Computed properties of Pd5SiSn (R3m)

Pd5SiSn was modelled from Pd5PbGe (R3m; itself made from Cu5Ge2 by substitution) by replacing Ge by Sn, then replacing Pb by Si.

The geometry is from PBE (VASP, 450 eV cutoff) under symmetry constraints. Values from the machine-learned potential PET-MAD-S 1.6 follow a separate relaxation.

Computing times, on virtual CPUs of a shared server
Method | k-points | One run
PBE (VASP) | 10×10×10 | 3.3 min on 1 CPU
PET-MAD-S 1.6 | n/a | under 1 s on 1 CPU
One run is the wall time to compute the 7-atom cell from scratch, at fixed geometry with those k-points, plus any analysis of its bands, orbitals and charges, which differs between methods.

A machine-learned potential finds that this structure, once disturbed, distorts and gains at least 44 meV per atom. The density of states is a broadened average over interpolated bands, and can be 20% or more from the value at the Fermi level itself.

data_Pd5SiSn
_symmetry_space_group_name_H-M 'R3m'
_symmetry_Int_Tables_number 160
_cell_length_a 4.258
_cell_length_b 4.258
_cell_length_c 22.525
_cell_angle_alpha 90
_cell_angle_beta 90
_cell_angle_gamma 120
loop_
_atom_site_label
_atom_site_fract_x
_atom_site_fract_y
_atom_site_fract_z
Sn1 0 0 0.99
Pd1 0 0 0.2605
Pd2 0 0 0.7458
Pd3 0 0 0.1355
Pd4 0 0 0.8657
Pd5 0 0 0.381
Si1 0 0 0.4966

At 0 K, PET-MAD-S 1.6 finds it unstable against strain.

Formation energy (eV/atom): PBE gives −0.366, PET-MAD-S 1.6 gives −0.365
Volume per atom (Å³): PBE gives 16.84, PET-MAD-S 1.6 gives 16.58
Density of states at E_F (states/eV per atom): PBE gives 0.50

It has no band gap in PBE, and the states at the Fermi level are mainly Pd d.